Trigonal CaLa2RhS6 from first principles

CaLa2RhS6 was modelled from CaLa2CoO6 (R-3) by replacing Co by Rh, then replacing O by S.

Method
The geometry is from r2SCAN (our DFT code, 500 eV cutoff) under symmetry constraints. Single-point runs followed with the hybrid HSE06 (our DFT code). Values from PBEsol (our DFT code) and the machine-learned potential SevenNet-0 follow a separate relaxation.

Computing times, on virtual CPUs of a shared AMD EPYC server
Method | k-points | One run
r2SCAN (our DFT code) | 7×7×7 | 1.7 min on 1 CPU
r2SCAN (VASP) | 7×7×7 | not given
PBEsol (our DFT code) | 7×7×7 | 68 s on 1 CPU
r2SCAN (our DFT code, second run) | 7×7×7 | 66 s on 1 CPU
TM (VASP) | 7×7×7 | not given
HSE06 (our DFT code) | 7×7×7 | 70 s on 8 CPUs
HSE06 (VASP) | 6×6×6 | not given
SevenNet-0 | n/a | under 1 s on 1 CPU
One run is the wall time to compute the 10-atom cell from scratch, at fixed geometry with those k-points, plus any analysis of its bands, orbitals and charges, which differs between methods. HSE06 (VASP) takes its exact exchange from every second k-point along each axis.

A machine-learned potential finds that this structure, once disturbed, distorts and gains at least 22 meV per atom. The formation energy's elemental references include the S8 molecule. HSE06 tends to make a metal's bands too wide and its moments too large, so a GGA is often nearer to measurement. The density of states is a broadened average over interpolated bands, and can be 20% or more from the value at the Fermi level itself.

Properties
Formation energy (eV/atom): r2SCAN gives −1.737, PBEsol gives −1.537, SevenNet-0 gives −1.460
Volume per atom (Å³): r2SCAN gives 23.03, PBEsol gives 21.89, SevenNet-0 gives 23.66
Density of states within 0.4 eV of E_F (states/eV per atom): r2SCAN gives 0.63, HSE06 gives 0.43, PBEsol gives 0.60

It has no band gap in r2SCAN, and the states at the Fermi level are mainly S p and Rh d. It has none in HSE06 either.

Stability
At 0 K, PBEsol finds no imaginary vibration at the zone centre, though SevenNet-0 finds almost no stiffness against one strain.

Structure
The crystal is trigonal (R-3). Its primitive cell in POSCAR format:
CaLa2RhS6
1.0
3.5926 -2.0742 5.1509
0 4.1483 5.1509
-3.5926 -2.0742 5.1509
S Ca Rh La
6 1 1 2
Direct
0.2832 0.6301 0.8353
0.7168 0.3699 0.1647
0.8353 0.2832 0.6301
0.1647 0.7168 0.3699
0.6301 0.8353 0.2832
0.3699 0.1647 0.7168
0 0 0
0.5 0.5 0.5
0.2721 0.2721 0.2721
0.7279 0.7279 0.7279